Relaxed structures: Ag5Cu

Films of Ag5Cu with (010) faces were cut to different thicknesses. Each has the bulk's composition, and bare surfaces. Indices refer to the conventional cell of the ordered crystal (Amm2). On the hexagonal axes of the simpler crystal in which Cu and Ag aren't told apart, (010) is of the type {11-20}. The in-plane lattice was held at the bulk's, and all atoms relaxed.

The (010) surface of Ag5Cu (Amm2), 4.2 Å film, relaxed in r2SCAN:
18
Lattice="14.6625 0 0 0 4.6631 0 0 0 15.8093" pbc="T T F"
Ag 2.319 0 6.495
Ag 12.326 0 6.513
Ag 4.017 2.332 6.484
Ag 8.867 2.332 6.482
Ag 13.91 2.332 6.504
Cu 7.385 0 6.732
Ag 4.907 0 7.905
Ag 9.77 0 7.905
Cu 14.647 0 7.905
Ag 1.602 2.332 7.905
Ag 6.495 2.332 7.905
Ag 11.394 2.332 7.905
Cu 7.385 0 9.077
Ag 2.319 0 9.314
Ag 12.326 0 9.297
Ag 4.017 2.332 9.325
Ag 8.867 2.332 9.327
Ag 13.91 2.332 9.305

The (010) surface of Ag5Cu (Amm2), 4.2 Å film, relaxed in PBEsol:
18
Lattice="14.4948 0 0 0 4.6113 0 0 0 15.8093" pbc="T T F"
Ag 2.294 0 6.507
Ag 12.176 0 6.526
Ag 3.977 2.306 6.497
Ag 8.774 2.306 6.497
Ag 13.751 2.306 6.519
Cu 7.295 0 6.732
Ag 4.841 0 7.905
Ag 9.657 0 7.905
Cu 14.478 0 7.905
Ag 1.59 2.306 7.905
Ag 6.422 2.306 7.905
Ag 11.267 2.306 7.905
Cu 7.295 0 9.078
Ag 2.294 0 9.303
Ag 12.176 0 9.283
Ag 3.977 2.306 9.312
Ag 8.774 2.306 9.312
Ag 13.751 2.306 9.291

The (010) surface of Ag5Cu (Amm2), 5.6 Å film, relaxed in r2SCAN:
24
Lattice="14.6625 0 0 0 4.6631 0 0 0 17.214" pbc="T T F"
Ag 8.856 2.332 6.355
Ag 12.435 0 6.519
Ag 2.245 0 6.638
Ag 3.918 2.332 6.56
Ag 14.01 2.332 6.57
Cu 7.371 0 6.814
Ag 9.8 0 7.667
Ag 6.473 2.332 7.742
Ag 11.436 2.332 7.706
Ag 4.872 0 7.809
Cu 14.622 0 7.966
Ag 1.605 2.332 8.053
Cu 7.291 0 9.248
Ag 8.937 2.332 9.161
Ag 12.204 0 9.405
Ag 2.469 0 9.547
Ag 4.105 2.332 9.508
Ag 13.804 2.332 9.472
Cu 0.04 0 10.399
Ag 9.576 0 10.576
Ag 6.679 2.332 10.644
Ag 5.103 0 10.695
Ag 11.249 2.332 10.654
Ag 1.524 2.332 10.859

The (010) surface of Ag5Cu (Amm2), 5.6 Å film, relaxed in PBEsol:
24
Lattice="14.4948 0 0 0 4.6113 0 0 0 17.214" pbc="T T F"
Ag 8.764 2.306 6.401
Ag 2.233 0 6.631
Ag 12.272 0 6.553
Ag 3.889 2.306 6.567
Ag 13.833 2.306 6.585
Cu 7.283 0 6.813
Ag 9.677 0 7.715
Ag 11.302 2.306 7.744
Ag 4.814 0 7.817
Ag 6.406 2.306 7.772
Cu 14.463 0 7.968
Ag 1.591 2.306 8.031
Cu 7.215 0 9.246
Ag 8.838 2.306 9.183
Ag 12.062 0 9.397
Ag 13.653 2.306 9.442
Ag 2.43 0 9.499
Ag 4.054 2.306 9.47
Cu 0.036 0 10.401
Ag 9.481 0 10.583
Ag 6.586 2.306 10.629
Ag 11.137 2.306 10.647
Ag 5.024 0 10.661
Ag 1.517 2.306 10.813

The (010) surface of Ag5Cu (Amm2), 7.0 Å film, relaxed in r2SCAN:
30
Lattice="14.6625 0 0 0 4.6631 0 0 0 18.6186" pbc="T T F"
Ag 2.292 0 6.475
Ag 12.387 0 6.524
Ag 4.001 2.332 6.451
Ag 8.865 2.332 6.484
Ag 13.928 2.332 6.493
Cu 7.398 0 6.902
Ag 4.884 0 7.786
Ag 9.785 0 7.826
Ag 1.611 2.332 7.841
Ag 6.493 2.332 7.835
Ag 11.405 2.332 7.789
Cu 14.653 0 7.97
Ag 2.339 0 9.309
Cu 7.211 0 9.309
Ag 12.248 0 9.309
Ag 4.077 2.332 9.309
Ag 8.931 2.332 9.309
Ag 13.898 2.332 9.309
Cu 14.653 0 10.649
Ag 4.884 0 10.833
Ag 9.785 0 10.793
Ag 1.611 2.332 10.778
Ag 6.493 2.332 10.784
Ag 11.405 2.332 10.829
Cu 7.398 0 11.717
Ag 2.292 0 12.144
Ag 12.387 0 12.094
Ag 8.865 2.332 12.135
Ag 13.928 2.332 12.125
Ag 4.001 2.332 12.167

The (010) surface of Ag5Cu (Amm2), 7.0 Å film, relaxed in PBEsol:
30
Lattice="14.4948 0 0 0 4.6113 0 0 0 18.6186" pbc="T T F"
Ag 2.278 0 6.505
Ag 3.962 2.306 6.483
Ag 8.77 2.306 6.512
Ag 13.763 2.306 6.523
Ag 12.229 0 6.551
Cu 7.306 0 6.899
Ag 4.824 0 7.817
Ag 9.666 0 7.849
Ag 11.276 2.306 7.815
Ag 1.594 2.306 7.859
Ag 6.423 2.306 7.858
Cu 14.483 0 7.97
Ag 2.311 0 9.309
Cu 7.151 0 9.309
Ag 12.105 0 9.309
Ag 4.03 2.306 9.309
Ag 8.834 2.306 9.309
Ag 13.737 2.306 9.309
Cu 14.483 0 10.649
Ag 4.824 0 10.802
Ag 9.666 0 10.77
Ag 1.594 2.306 10.76
Ag 6.423 2.306 10.761
Ag 11.276 2.306 10.804
Cu 7.306 0 11.72
Ag 2.278 0 12.114
Ag 12.229 0 12.068
Ag 3.962 2.306 12.136
Ag 8.77 2.306 12.107
Ag 13.763 2.306 12.096

The (010) surface of Ag5Cu (Amm2), 8.4 Å film, relaxed in r2SCAN:
36
Lattice="14.6625 0 0 0 4.6631 0 0 0 20.0233" pbc="T T F"
Ag 8.841 2.332 6.378
Ag 12.492 0 6.491
Ag 3.945 2.332 6.466
Ag 14.02 2.332 6.507
Ag 2.233 0 6.554
Cu 7.391 0 6.941
Ag 9.847 0 7.661
Ag 11.439 2.332 7.673
Ag 4.864 0 7.794
Ag 6.454 2.332 7.76
Ag 1.618 2.332 7.948
Cu 0.002 0 8.041
Ag 8.933 2.332 9.148
Ag 12.234 0 9.29
Ag 2.317 0 9.436
Cu 7.224 0 9.362
Ag 4.057 2.332 9.354
Ag 13.891 2.332 9.355
Ag 9.648 0 10.587
Ag 4.903 0 10.734
Cu 14.556 0 10.661
Ag 6.56 2.332 10.668
Ag 11.389 2.332 10.669
Ag 1.602 2.332 10.875
Cu 7.333 0 11.982
Ag 8.95 2.332 12.075
Ag 12.196 0 12.229
Ag 13.785 2.332 12.264
Ag 2.516 0 12.362
Ag 4.108 2.332 12.35
Cu 0.06 0 13.083
Ag 5.161 0 13.532
Ag 9.564 0 13.469
Ag 6.689 2.332 13.516
Ag 1.51 2.332 13.646
Ag 11.276 2.332 13.557

The (010) surface of Ag5Cu (Amm2), 8.4 Å film, relaxed in PBEsol:
36
Lattice="14.4948 0 0 0 4.6113 0 0 0 20.0233" pbc="T T F"
Ag 8.749 2.306 6.423
Ag 12.322 0 6.53
Ag 3.909 2.306 6.501
Ag 13.842 2.306 6.542
Ag 2.224 0 6.578
Cu 7.3 0 6.931
Ag 9.72 0 7.713
Ag 11.302 2.306 7.721
Ag 4.809 0 7.822
Ag 6.386 2.306 7.793
Cu 0.002 0 8.044
Ag 1.598 2.306 7.959
Ag 8.831 2.306 9.173
Ag 12.095 0 9.301
Ag 2.301 0 9.423
Cu 7.16 0 9.356
Ag 4.013 2.306 9.352
Ag 13.73 2.306 9.358
Ag 9.549 0 10.6
Ag 4.848 0 10.722
Cu 14.407 0 10.668
Ag 6.482 2.306 10.665
Ag 11.261 2.306 10.671
Ag 1.584 2.306 10.85
Cu 7.249 0 11.979
Ag 8.845 2.306 12.064
Ag 12.056 0 12.201
Ag 13.633 2.306 12.231
Ag 2.473 0 12.31
Ag 4.055 2.306 12.302
Cu 0.053 0 13.092
Ag 9.472 0 13.445
Ag 5.075 0 13.493
Ag 6.595 2.306 13.481
Ag 11.157 2.306 13.522
Ag 1.502 2.306 13.6
